Relaxed structures: MnCo7

One point defect at a time was put into MnCo7: Co-on-Mn antisite; Co vacancy (next to 12 Co); He interstitial. The perfect cell has 32 atoms. Its lattice was held, and the atoms relaxed.

A neutral Co-on-Mn antisite in MnCo7 (Fm-3m), 32-atom cell, spin-polarized, relaxed in PBEsol:
{"group": "Pm-3m", "cell": {"a": 6.937}, "sites": [["Co", "1a", 0, 0, 0], ["Co", "1b", 0.5, 0.5, 0.5], ["Co", "3d", 0, 0, 0.5], ["Co", "12i", 0, 0.2484, 0.2484], ["Co", "12j", 0.2497, 0.2497, 0.5], ["Mn", "3c", 0, 0.5, 0.5]]}

A neutral Co-on-Mn antisite in MnCo7 (Fm-3m), 32-atom cell, spin-polarized, relaxed in r2SCAN (doubtful):
{"group": "Pm-3m", "cell": {"a": 7.098}, "sites": [["Co", "1a", 0, 0, 0], ["Co", "1b", 0.5, 0.5, 0.5], ["Co", "3d", 0, 0, 0.5], ["Co", "12i", 0, 0.2451, 0.2451], ["Co", "12j", 0.2483, 0.2483, 0.5], ["Mn", "3c", 0, 0.5, 0.5]]}

A neutral Co vacancy (next to 12 Co) in MnCo7 (Fm-3m), 32-atom cell, spin-polarized, relaxed in PBEsol:
{"group": "Pm-3m", "cell": {"a": 6.937}, "sites": [["Co", "3d", 0, 0, 0.5], ["Co", "12i", 0, 0.2508, 0.2508], ["Co", "12j", 0.2538, 0.2538, 0.5], ["Mn", "1a", 0, 0, 0], ["Mn", "3c", 0, 0.5, 0.5]]}

A neutral Co vacancy (next to 12 Co) in MnCo7 (Fm-3m), 32-atom cell, spin-polarized, relaxed in r2SCAN (doubtful):
{"group": "Pm-3m", "cell": {"a": 7.098}, "sites": [["Co", "3d", 0, 0, 0.5], ["Co", "12i", 0, 0.2504, 0.2504], ["Co", "12j", 0.2526, 0.2526, 0.5], ["Mn", "1a", 0, 0, 0], ["Mn", "3c", 0, 0.5, 0.5]]}

A neutral He interstitial in MnCo7 (Fm-3m), 32-atom cell, spin-polarized, relaxed in PBEsol:
33
Lattice="0 0 6.9365 6.9365 0 0 0 6.9365 0" pbc="T T T"
Co 3.626 1.588 1.589
Co 1.641 3.573 1.589
Co 0.021 1.703 1.703
Co 5.225 3.446 1.702
Co 0.007 5.202 1.7
Co 3.498 5.173 1.702
Co 1.755 6.905 1.703
Co 5.254 6.891 1.7
He 2.601 2.548 2.546
Co 5.225 1.701 3.446
Co 1.754 5.173 3.446
Co 5.253 5.2 3.445
Co 0.011 6.895 3.443
Mn 0.004 3.45 3.45
Mn 3.503 6.888 3.45
Co 1.642 1.589 3.574
Co 3.627 3.575 3.575
Co 0.007 1.7 5.202
Co 3.498 1.701 5.173
Co 1.754 3.446 5.173
Co 5.253 3.445 5.2
Co 0.025 5.185 5.185
Co 3.498 5.2 5.2
Co 1.753 6.891 5.202
Co 5.237 6.909 5.185
Co 1.755 1.703 6.905
Co 5.254 1.7 6.891
Co 0.011 3.443 6.895
Mn 3.503 3.45 6.888
Co 1.753 5.202 6.891
Co 5.237 5.185 6.909
Mn 0.026 6.91 6.91
Co 3.495 6.895 6.895

A neutral He interstitial in MnCo7 (Fm-3m), 32-atom cell, spin-polarized, relaxed in r2SCAN (doubtful):
33
Lattice="0 0 7.0979 7.0979 0 0 0 7.0979 0" pbc="T T T"
Co 3.73 1.609 1.609
Co 1.662 3.677 1.609
Co 0.02 1.745 1.745
Co 5.356 3.531 1.739
Co 0 5.323 1.745
Co 3.585 5.302 1.739
Co 5.377 7.044 1.745
Co 1.798 7.064 1.745
He 2.679 2.625 2.619
Co 5.355 1.739 3.531
Mn 0.007 3.53 3.53
Co 1.792 5.301 3.531
Co 5.373 5.319 3.526
Co 0.004 7.048 3.529
Mn 3.583 7.051 3.53
Co 1.665 1.611 3.676
Co 3.709 3.656 3.656
Co 0 1.744 5.323
Co 3.584 1.739 5.302
Co 1.792 3.531 5.302
Co 5.372 3.526 5.319
Co 0.02 5.302 5.302
Co 3.58 5.319 5.319
Co 1.798 7.044 5.323
Co 5.355 7.064 5.302
Co 5.377 1.745 7.044
Co 0.003 3.529 7.047
Co 1.799 5.323 7.044
Co 3.583 7.047 7.047
Co 1.799 1.745 7.065
Mn 3.584 3.53 7.052
Co 5.355 5.302 7.064
Mn 0.027 7.071 7.071
